Relaxed structures: MgZn5SeTe5

In MgZn5SeTe5, one Zn atom in 10 (site 1 of 5) was replaced by Ga, Hg or Bi. All runs used one cell of 24 atoms, in which the atoms and the lattice relaxed.

MgZn5SeTe5 (P1), relaxed in r2SCAN (VASP):
24
Lattice="-0.0044 -4.2944 7.0579 0.0013 -4.2943 -7.0579 11.2257 2.1511 -0.0045" pbc="T T T"
Te 8.796 -2.142 -6.182
Mg 4.976 -4.294 -3.496
Zn 1.059 -2.157 -3.488
Zn 8.924 -2.139 -3.504
Se 9.967 -4.288 -2.657
Se 9.968 0.006 -2.657
Te 2.331 -4.303 -2.619
Te 6.437 -2.147 -2.609
Zn 9.98 -4.289 -0.154
Zn 9.982 0.005 -0.154
Zn 6.286 -6.432 0.018
Zn 2.434 -4.294 0.018
Zn 6.288 -2.138 0.018
Zn 2.436 0 0.018
Te 4.965 -4.286 0.8
Te 4.966 0.008 0.8
Te 1.186 -6.442 0.909
Te 1.188 -2.148 0.909
Te 8.793 -2.142 0.876
Mg 4.973 -4.295 3.562
Zn 1.056 -2.157 3.57
Zn 8.921 -2.139 3.554
Te 2.328 -4.303 4.438
Te 6.434 -2.147 4.449

MgZn5SeTe5 (P1), relaxed in PBEsol (VASP):
24
Lattice="-0.0059 -4.2659 7.0099 0.0051 -4.2658 -7.0098 11.1642 2.134 -0.0087" pbc="T T T"
Te 8.755 -2.133 -6.146
Mg 4.945 -4.264 -3.466
Zn 1.048 -2.132 -3.466
Zn 8.883 -2.133 -3.492
Te 2.306 -4.265 -2.599
Se 9.91 -4.265 -2.645
Te 6.421 -2.131 -2.588
Se 9.911 0 -2.645
Zn 9.93 -4.266 -0.161
Zn 9.931 0 -0.161
Zn 6.258 -6.397 0.02
Zn 2.422 -4.267 0.02
Zn 6.258 -2.132 0.02
Zn 2.422 -0.001 0.02
Te 4.938 -4.265 0.785
Te 4.939 0.001 0.785
Te 1.18 -6.399 0.904
Te 1.18 -2.133 0.904
Te 8.75 -2.133 0.864
Mg 4.939 -4.264 3.544
Zn 1.042 -2.132 3.544
Zn 8.878 -2.133 3.518
Te 2.301 -4.265 4.411
Te 6.416 -2.131 4.421

Ga substituting for Zn (site 1 of 5) in MgZn5SeTe5 (P1), 1 in 10, relaxed in r2SCAN (VASP):
24
Lattice="-0.0221 -4.324 7.1367 0.0118 -4.3103 -7.1283 11.2172 2.1721 -0.0292" pbc="T T T"
Te 8.756 -2.26 -6.214
Zn 8.893 -2.166 -3.554
Mg 4.981 -4.302 -3.544
Zn 1.089 -2.16 -3.49
Se 9.988 -4.297 -2.804
Se 9.96 0.011 -2.724
Te 2.338 -4.334 -2.639
Te 6.421 -2.145 -2.621
Ga 9.911 -4.312 -0.158
Zn 10.006 0.007 -0.22
Zn 6.251 -6.491 0.009
Zn 2.464 -4.322 0.006
Zn 6.261 -2.133 0.011
Zn 2.422 0.022 0
Te 4.988 -4.309 0.818
Te 4.936 0.006 0.812
Te 1.213 -2.159 0.875
Te 8.743 -2.036 0.916
Te 1.241 -6.455 0.983
Zn 1.073 -2.164 3.537
Mg 4.959 -4.314 3.593
Zn 8.886 -2.135 3.586
Te 2.312 -4.304 4.49
Te 6.407 -2.155 4.507

Ga substituting for Zn (site 1 of 5) in MgZn5SeTe5 (P1), 1 in 10, relaxed in PBEsol (VASP):
24
Lattice="-0.0229 -4.3079 7.067 0.0073 -4.2828 -7.0518 11.1746 2.1681 -0.0279" pbc="T T T"
Te 8.72 -2.27 -6.146
Mg 4.956 -4.274 -3.501
Zn 1.073 -2.144 -3.468
Zn 8.874 -2.149 -3.497
Se 9.943 -4.262 -2.714
Se 9.919 0.022 -2.716
Te 2.314 -4.299 -2.616
Te 6.409 -2.125 -2.6
Zn 9.99 0.007 -0.243
Ga 9.849 -4.296 -0.1
Zn 6.223 -6.457 0.015
Zn 2.449 -4.287 0.006
Zn 6.232 -2.127 0.01
Zn 2.41 0.009 -0.001
Te 4.962 -4.287 0.8
Te 4.914 0.007 0.784
Te 1.201 -2.148 0.886
Te 8.711 -1.998 0.895
Te 1.226 -6.42 0.954
Zn 1.061 -2.151 3.532
Mg 4.933 -4.285 3.569
Zn 8.872 -2.111 3.555
Te 2.287 -4.292 4.441
Te 6.403 -2.14 4.456

Hg substituting for Zn (site 1 of 5) in MgZn5SeTe5 (P1), 1 in 10, relaxed in r2SCAN (VASP):
24
Lattice="-0.0033 -4.3227 7.118 0.0036 -4.3197 -7.1162 11.2669 2.1603 -0.0059" pbc="T T T"
Te 8.756 -2.258 -6.204
Mg 4.994 -4.319 -3.518
Zn 1.084 -2.152 -3.459
Zn 8.932 -2.171 -3.542
Se 10.016 -4.325 -2.831
Se 10 -0.004 -2.698
Te 2.342 -4.334 -2.624
Te 6.449 -2.158 -2.618
Zn 10.023 0.005 -0.185
Hg 10.039 -4.317 -0.143
Zn 6.271 -6.504 0.015
Zn 2.49 -4.32 0.017
Zn 6.291 -2.146 0.012
Zn 2.455 -0.008 0.014
Te 5.014 -4.314 0.82
Te 4.968 -0.013 0.823
Te 1.202 -2.167 0.877
Te 8.76 -2.057 0.917
Te 1.341 -6.478 1.003
Zn 1.081 -2.154 3.544
Mg 4.991 -4.32 3.596
Zn 8.928 -2.17 3.579
Te 2.338 -4.297 4.49
Te 6.444 -2.161 4.503

Hg substituting for Zn (site 1 of 5) in MgZn5SeTe5 (P1), 1 in 10, relaxed in PBEsol (VASP):
24
Lattice="-0.0062 -4.291 7.0659 0.0052 -4.2914 -7.0661 11.2104 2.1468 -0.009" pbc="T T T"
Te 8.714 -2.244 -6.163
Mg 4.966 -4.291 -3.496
Zn 8.897 -2.143 -3.521
Zn 1.077 -2.147 -3.44
Se 9.966 -4.289 -2.809
Se 9.951 0 -2.681
Te 2.321 -4.311 -2.606
Te 6.434 -2.145 -2.599
Zn 9.972 0.001 -0.184
Hg 9.987 -4.289 -0.146
Zn 6.24 -6.449 0.016
Zn 2.47 -4.284 0.018
Zn 6.26 -2.132 0.011
Zn 2.44 -0.007 0.013
Te 4.982 -4.28 0.802
Te 4.942 -0.01 0.8
Te 1.19 -2.15 0.871
Te 8.716 -2.044 0.908
Te 1.329 -6.432 0.992
Zn 1.072 -2.145 3.517
Mg 4.96 -4.289 3.574
Zn 8.891 -2.146 3.551
Te 2.312 -4.273 4.455
Te 6.428 -2.144 4.472

Bi substituting for Zn (site 1 of 5) in MgZn5SeTe5 (P1), 1 in 10, relaxed in r2SCAN (VASP):
24
Lattice="0.0231 -4.3518 7.2397 -0.0328 -4.2874 -7.2012 11.2887 2.1724 0.0341" pbc="T T T"
Te 8.551 -2.354 -6.127
Mg 4.954 -4.246 -3.543
Zn 8.856 -1.994 -3.469
Zn 1.05 -2.089 -3.323
Se 9.938 -4.22 -3.085
Te 2.303 -4.306 -2.574
Te 6.375 -2.083 -2.575
Se 9.959 0.102 -2.627
Bi 10.441 -5.002 -0.389
Zn 9.96 -0.049 -0.064
Zn 6.173 -6.44 0.013
Zn 2.489 -4.245 0.077
Zn 6.403 -2.125 0.077
Zn 2.511 0.041 0.065
Te 5.013 -4.244 0.884
Te 8.9 -2.282 0.877
Te 1.18 -2.099 0.886
Te 5.021 -0.01 0.868
Te 1.528 -6.417 1.27
Zn 1.078 -2.119 3.547
Zn 8.901 -2.144 3.526
Mg 4.978 -4.281 3.679
Te 2.337 -4.222 4.645
Te 6.446 -2.12 4.583

Bi substituting for Zn (site 1 of 5) in MgZn5SeTe5 (P1), 1 in 10, relaxed in PBEsol (VASP):
24
Lattice="0.0226 -4.3318 7.1889 -0.0486 -4.2482 -7.1388 11.2242 2.1789 0.0433" pbc="T T T"
Te 8.48 -2.332 -6.061
Mg 4.902 -4.204 -3.508
Zn 8.797 -1.951 -3.424
Zn 1.033 -2.064 -3.272
Se 9.847 -4.173 -3.025
Se 9.89 0.132 -2.596
Te 2.262 -4.271 -2.545
Te 6.332 -2.053 -2.547
Bi 10.378 -4.945 -0.342
Zn 9.909 -0.027 -0.068
Zn 6.123 -6.397 0.01
Zn 2.471 -4.199 0.081
Zn 6.38 -2.115 0.081
Zn 2.496 0.059 0.085
Te 5.001 -0.009 0.849
Te 4.979 -4.206 0.875
Te 8.881 -2.276 0.854
Te 1.163 -2.067 0.883
Te 1.527 -6.347 1.292
Zn 1.051 -2.101 3.525
Zn 8.863 -2.13 3.5
Mg 4.917 -4.247 3.664
Te 6.42 -2.107 4.54
Te 2.284 -4.181 4.637
